Relaxed structures: AuCdSn2

A uniaxial stress strained AuCdSn2 along [11-20]. Positive strain is tensile. Indices refer to the conventional cell of the ordered crystal (P-6m2). The atoms and the rest of the lattice relaxed, so that the only stress is the imposed one.

AuCdSn2 (P-6m2), -2.4% uniaxial strain along [11-20], relaxed in PBE (VASP):
{"group": "Amm2", "cell": {"a": 11.568, "b": 4.442, "c": 8.02}, "sites": [["Au", "4c", 0.3767, 0, 0.9987], ["Cd", "4c", 0.1292, 0, 0.0016], ["Sn", "2a", 0, 0, 0.6764], ["Sn", "2b", 0.5, 0, 0.6706], ["Sn", "4c", 0.2751, 0, 0.3261]]}

AuCdSn2 (P-6m2), -1.2% uniaxial strain along [11-20], relaxed in PBE (VASP):
{"group": "Amm2", "cell": {"a": 11.55, "b": 4.496, "c": 7.944}, "sites": [["Au", "4c", 0.3767, 0, 0.9995], ["Cd", "4c", 0.1291, 0, 0.0007], ["Sn", "2a", 0, 0, 0.6711], ["Sn", "2b", 0.5, 0, 0.6682], ["Sn", "4c", 0.2751, 0, 0.3302]]}

AuCdSn2 (P-6m2), +1.2% uniaxial strain along [11-20], relaxed in PBE (VASP):
{"group": "Amm2", "cell": {"a": 11.501, "b": 4.606, "c": 7.828}, "sites": [["Au", "4c", 0.3765, 0, 0.9996], ["Cd", "4c", 0.1289, 0, 0.0006], ["Sn", "2a", 0, 0, 0.3373], ["Sn", "2b", 0.5, 0, 0.3348], ["Sn", "4c", 0.2753, 0, 0.6638]]}

AuCdSn2 (P-6m2), +2.4% uniaxial strain along [11-20], relaxed in PBE (VASP):
{"group": "Amm2", "cell": {"a": 11.471, "b": 4.66, "c": 7.766}, "sites": [["Au", "4c", 0.3765, 0, 0.9987], ["Cd", "4c", 0.1289, 0, 0.0018], ["Sn", "2a", 0, 0, 0.3425], ["Sn", "2b", 0.5, 0, 0.336], ["Sn", "4c", 0.2754, 0, 0.6602]]}

AuCdSn2 (P-6m2), +2.4% uniaxial strain along [11-20], other dimensions held, relaxed in PBE (VASP):
{"group": "Amm2", "cell": {"a": 11.527, "b": 4.66, "c": 7.882}, "sites": [["Au", "4c", 0.3766, 0, 0.9992], ["Cd", "4c", 0.1292, 0, 0.0011], ["Sn", "2a", 0, 0, 0.339], ["Sn", "2b", 0.5, 0, 0.3347], ["Sn", "4c", 0.277, 0, 0.6629]]}
